Relaxed structures: KH4MnO2Cl3

In KH4MnO2Cl3, one O atom in 8 (site 2 of 2) was replaced by N, F or S. All runs used one cell of 44 atoms, in which the atoms and the lattice relaxed.

KH4MnO2Cl3 (P-1), spin-polarized, relaxed in PBEsol:
{"group": "P-1", "cell": {"a": 6.295, "b": 6.898, "c": 9.159, "alpha": 68.81, "beta": 88.96, "gamma": 68.14}, "sites": [["Cl", "2i", 0.002, 0.6447, 0.1657], ["Cl", "2i", 0.2445, 0.6959, 0.4956], ["Cl", "2i", 0.4287, 0.8047, 0.8071], ["H", "2i", 0.0967, 0.2669, 0.4878], ["H", "2i", 0.3403, 0.0898, 0.5815], ["H", "2i", 0.3586, 0.2973, 0.8166], ["H", "2i", 0.4558, 0.7441, 0.0512], ["K", "2i", 0.0993, 0.1303, 0.1967], ["Mn", "2i", 0.3819, 0.462, 0.3253], ["O", "2i", 0.2641, 0.2125, 0.4774], ["O", "2i", 0.4771, 0.7264, 0.1635]]}

N substituting for O (site 2 of 2) in KH4MnO2Cl3 (P-1), 1 in 8, spin-polarized, relaxed in PBEsol:
44
Lattice="-3.7466 6.3614 0.067 -2.3823 -2.8562 8.4835 8.844 6.3085 0.0293" pbc="T T T"
H -1.48 4.916 0.492
H 4.598 4.809 0.633
O -1.367 5.196 1.44
Cl 1.728 4.643 1.465
Cl 4.33 10.974 1.483
H -0.395 5.098 1.615
N 4.716 5.1 1.618
K 0.971 1.44 1.652
K 3.578 7.789 1.728
Cl 6.711 8.198 1.704
Cl 0.362 8.335 1.712
H 5.725 5.002 1.823
Mn -2.627 4.045 2.802
Mn 3.662 4.104 2.764
H 6.533 7.167 3.597
H 0.257 7.259 3.582
O 2.357 3.081 3.97
H 1.439 3.459 4.064
O 4.818 9.303 4.113
H 3.922 9.717 4.186
Cl -0.618 3.699 4.295
Cl 5.534 3.656 4.284
Cl -2.912 6.119 4.263
Cl 3.356 6.106 4.319
H -1.216 0.069 4.372
H 1.348 6.448 4.384
O -2.127 0.457 4.457
O 0.434 6.83 4.459
H 2.551 2.652 4.853
H -3.858 2.586 4.974
Mn 5.355 5.745 5.792
Mn -0.919 5.804 5.759
Cl 2.349 1.633 6.702
K -0.774 1.993 6.829
Cl -3.933 1.602 6.892
K 1.705 8.308 6.947
H -3.141 4.748 6.989
H 3.14 4.692 7.004
Cl -1.522 -1.213 7.07
Cl 1.004 5.164 7.139
O 4.119 4.622 7.167
O -2.163 4.679 7.151
H 4.229 4.887 8.121
H -2.048 4.982 8.09

N substituting for O (site 2 of 2) in KH4MnO2Cl3 (P-1), 1 in 8, spin-polarized, relaxed in r2SCAN:
44
Lattice="-3.8141 6.3502 0.0797 -2.4311 -2.8389 8.5961 8.9837 6.2859 0.0233" pbc="T T T"
H -1.489 4.972 0.569
H 4.691 4.844 0.702
Cl 1.741 4.705 1.513
O -1.404 5.269 1.497
Cl 4.395 11.02 1.521
K 0.91 1.479 1.661
H -0.448 5.221 1.683
N 4.78 5.171 1.667
Cl 6.761 8.214 1.68
Cl 0.315 8.365 1.701
K 3.566 7.841 1.767
H 5.769 5.049 1.892
Mn 3.715 4.129 2.803
Mn -2.672 4.072 2.85
H 6.572 7.114 3.634
H 0.197 7.222 3.625
O 2.406 3.084 4.032
H 1.501 3.442 4.138
O 4.906 9.296 4.183
Cl 5.585 3.599 4.331
Cl -2.958 6.16 4.346
H 4.037 9.721 4.286
H -1.306 0.08 4.397
Cl -0.663 3.638 4.356
Cl 3.396 6.137 4.41
H 1.3 6.441 4.395
O -2.211 0.437 4.482
O 0.388 6.78 4.472
H 2.623 2.666 4.894
H -3.887 2.603 5.026
Mn -0.943 5.767 5.842
Mn 5.427 5.713 5.872
Cl 2.444 1.611 6.831
Cl -3.942 1.588 7.028
K -0.713 1.954 6.951
Cl -1.563 -1.259 7.146
H 3.232 4.538 7.067
H -3.159 4.616 7.053
K 1.805 8.24 7.051
O 4.192 4.544 7.24
O -2.198 4.606 7.228
Cl 0.991 5.1 7.238
H -2.113 4.93 8.145
H 4.27 4.82 8.177

F substituting for O (site 2 of 2) in KH4MnO2Cl3 (P-1), 1 in 8, spin-polarized, relaxed in PBEsol:
44
Lattice="-3.7685 6.4134 -0.121 -2.325 -3.085 8.3419 8.9539 6.3975 -0.0207" pbc="T T T"
H 4.884 4.939 0.121
H -1.55 4.848 0.535
F 5.013 5.255 1.124
Cl 4.127 11.265 1.112
H 6.581 5.146 1.284
Cl 1.752 4.658 1.447
Cl 0.354 8.34 1.421
O -1.395 5.195 1.455
K 3.542 8.018 1.528
Cl 6.631 8.403 1.545
K 0.885 1.541 1.632
H -0.409 5.152 1.561
Mn 3.671 3.995 2.776
Mn -2.33 4.14 3.109
H 0.223 7.142 3.264
H 6.549 7.298 3.432
Cl 5.776 3.656 4.039
H 1.308 6.246 3.962
Cl 3.517 6.179 3.995
O -3.911 3.103 4.12
O 0.414 6.647 4.102
Cl 0.79 -0.147 4.19
H -1.259 0.118 4.21
O 2.539 2.965 4.198
Cl -0.39 3.258 4.157
H 4.155 9.93 4.164
O -2.203 0.419 4.299
H 1.573 3.204 4.257
H -3.813 2.592 4.966
H 2.731 2.513 5.059
Mn -0.955 5.402 5.247
Mn 5.453 5.704 5.573
K 1.807 8.063 6.28
H -3.158 4.566 6.614
K -0.775 1.766 6.741
H 3.179 4.647 6.707
Cl -4.006 1.433 6.783
O -2.182 4.461 6.757
Cl 1.075 5.031 6.81
Cl -1.551 -1.36 6.913
Cl 2.43 1.366 6.855
O 4.162 4.553 6.867
H -2.033 4.808 7.677
H 4.274 4.812 7.824

S substituting for O (site 2 of 2) in KH4MnO2Cl3 (P-1), 1 in 8, spin-polarized, relaxed in PBEsol:
44
Lattice="-3.7952 6.6184 0.1536 -2.4247 -2.8663 8.492 8.8608 6.5078 0.0515" pbc="T T T"
H 4.763 5.078 0.14
H -1.548 5.106 0.562
S 4.832 5.694 1.377
Cl 1.623 4.719 1.49
O -1.376 5.386 1.498
H 6.18 5.422 1.53
Cl 4.412 11.459 1.475
H -0.395 5.243 1.618
K 0.994 1.494 1.677
Cl 0.315 8.619 1.869
Cl 6.72 8.618 1.854
K 3.426 8.517 1.959
Mn 3.579 4.138 2.885
Mn -2.621 4.275 2.896
H -2.289 1.002 3.651
H 0.208 7.484 3.72
O 2.178 3.08 4.062
H 1.282 3.499 4.166
O 4.762 9.741 4.201
Cl -2.975 6.327 4.332
Cl 3.329 6.316 4.329
H -1.247 0.106 4.419
Cl 5.572 3.859 4.402
H 3.913 10.222 4.375
O -2.143 0.524 4.511
Cl -0.729 3.878 4.49
H 1.295 6.626 4.472
O 0.394 7.032 4.584
H 2.34 2.607 4.926
H -3.911 2.756 5.002
Mn 5.307 5.996 5.847
Mn -0.985 5.97 5.873
Cl 2.267 1.559 6.684
Cl -4.021 1.691 6.888
K -0.905 2.035 6.932
K 1.661 8.542 6.915
Cl -1.576 -1.138 7.11
H -3.24 5.023 7.13
H 3.074 5.017 7.127
O -2.264 4.916 7.289
O 4.055 4.931 7.264
Cl 0.928 5.442 7.315
H -2.135 5.205 8.23
H 4.191 5.194 8.211

S substituting for O (site 2 of 2) in KH4MnO2Cl3 (P-1), 1 in 8, spin-polarized, relaxed in r2SCAN:
44
Lattice="-3.8313 6.5439 0.152 -2.4854 -2.8606 8.6165 9.0578 6.4993 0.0466" pbc="T T T"
H 4.905 5.115 0.212
H -1.532 5.123 0.633
S 4.928 5.749 1.416
Cl 1.664 4.748 1.541
O -1.39 5.434 1.547
Cl 4.558 11.473 1.514
H 6.252 5.529 1.613
K 0.963 1.518 1.675
H -0.424 5.348 1.683
Cl 0.305 8.557 1.84
Cl 6.88 8.625 1.815
K 3.443 8.561 1.995
Mn 3.645 4.144 2.928
Mn -2.642 4.263 2.937
H 6.686 7.457 3.738
H 0.184 7.384 3.771
O 2.261 3.08 4.15
H 1.365 3.456 4.246
O 4.938 9.701 4.268
H -1.324 0.103 4.448
Cl 5.674 3.784 4.422
Cl -2.986 6.317 4.416
Cl 3.425 6.337 4.418
O -2.222 0.476 4.527
Cl -0.738 3.776 4.544
H 1.286 6.579 4.506
H 4.116 10.179 4.475
O 0.39 6.947 4.618
H 2.435 2.615 4.996
H -3.909 2.717 5.044
Mn 5.437 5.934 5.911
Mn -0.97 5.887 5.959
Cl 2.367 1.551 6.824
Cl -4.029 1.621 7.031
K 1.8 8.469 7.038
K -0.847 1.969 7.057
Cl -1.62 -1.227 7.172
H -3.209 4.804 7.183
H 3.217 4.843 7.177
O 4.181 4.803 7.326
O -2.25 4.764 7.361
Cl 0.956 5.349 7.417
H -2.157 5.065 8.286
H 4.294 5.092 8.253
